Relaxed structures: HoCuS2

Films of HoCuS2 with (100) faces were cut to different thicknesses. Each has the bulk's composition, and bare surfaces. The in-plane lattice was held at the bulk's, and all atoms relaxed.

HoCuS2 (Pnma), spin-polarized, not the ground state, relaxed in PBEsol:
{"group": "Pnma", "cell": {"a": 13.339, "b": 3.883, "c": 6.127}, "sites": [["Cu", "4c", 0.0426, 0.75, 0.6287], ["Ho", "4c", 0.1335, 0.25, 0.0014], ["S", "4c", 0.0393, 0.75, 0.2483], ["S", "4c", 0.2022, 0.75, 0.7528]]}

The (100) surface of HoCuS2 (Pnma), 6.7 Å film, spin-polarized, not the ground state, relaxed in PBEsol:
8
Lattice="3.8826 0 0 0 6.1266 0 0 0 18.3938" pbc="T T F"
S 2.912 4.643 6.505
Ho 0.971 5.986 7.527
S 2.912 1.541 8.594
Cu 2.912 3.854 8.625
Cu 0.971 2.273 9.769
S 0.971 4.586 9.799
Ho 2.912 0.141 10.866
S 0.971 1.483 11.889
